Relaxed structures: GaAlSb2

Films of GaAlSb2 with (010) faces were cut to different thicknesses. Each has the bulk's composition, and bare surfaces. Indices refer to the conventional cell of the ordered crystal (Cm). On the tetragonal axes of the simpler crystal in which Al and Ga aren't told apart, (010) is of the type {100}. The in-plane lattice was held at the bulk's, and all atoms relaxed.

GaAlSb2 (Cm), relaxed in PBEsol (VASP):
{"group": "Cm", "cell": {"a": 6.176, "b": 5.51, "c": 6.178, "beta": 119.88}, "sites": [["Al", "2a", 0.4987, 0, 0.0968], ["Ga", "2a", 0.0015, 0.5, 0.6244], ["Sb", "2a", 0.0141, 0, 0.0219], ["Sb", "2a", 0.4857, 0.5, 0.507]]}

The (010) surface of GaAlSb2 (Cm), 5.5 Å film, relaxed in PBEsol (VASP):
8
Lattice="6.1761 -0.0009 0 -3.0754 5.357 0 0 0 15.7548" pbc="T T F"
Sb -1.134 2.55 6.124
Sb 1.919 2.806 6.124
Ga 1.93 0 7.062
Al 5.018 -0.001 7.272
Al 3.48 2.678 8.483
Ga 0.392 2.678 8.693
Sb 3.457 0.128 9.631
Sb -2.672 5.229 9.631

The (010) surface of GaAlSb2 (Cm), 8.3 Å film, relaxed in PBEsol (VASP):
12
Lattice="6.1761 -0.0009 0 -3.0754 5.357 0 0 0 18.5095" pbc="T T F"
Sb 1.624 2.781 6.052
Sb -1.245 2.59 6.419
Ga 1.588 0.07 6.685
Al 1.679 5.295 6.998
Sb 3.148 0.445 9.255
Al -1.179 2.652 9.255
Ga 1.421 2.698 9.255
Sb 3.289 4.87 9.255
Al 1.679 5.295 11.511
Ga 1.588 0.07 11.825
Sb -1.245 2.59 12.091
Sb 1.624 2.781 12.458

The (010) surface of GaAlSb2 (Cm), 11.0 Å film, relaxed in PBEsol (VASP):
16
Lattice="6.1761 -0.0009 0 -3.0754 5.357 0 0 0 21.2643" pbc="T T F"
Sb -1.213 2.578 6.052
Sb 1.883 2.758 6.192
Ga -0.957 5.339 6.979
Al 4.892 0.01 7.152
Al 3.547 2.657 8.512
Ga 0.288 2.705 8.712
Sb -2.628 5.25 9.421
Sb 3.503 0.127 9.656
Sb 1.965 2.805 11.609
Sb -1.091 2.571 11.844
Ga 1.825 0.026 12.552
Al 2.009 5.336 12.752
Al 3.354 2.689 14.112
Ga 0.581 2.661 14.285
Sb 3.421 0.079 15.072
Sb -2.75 5.257 15.212
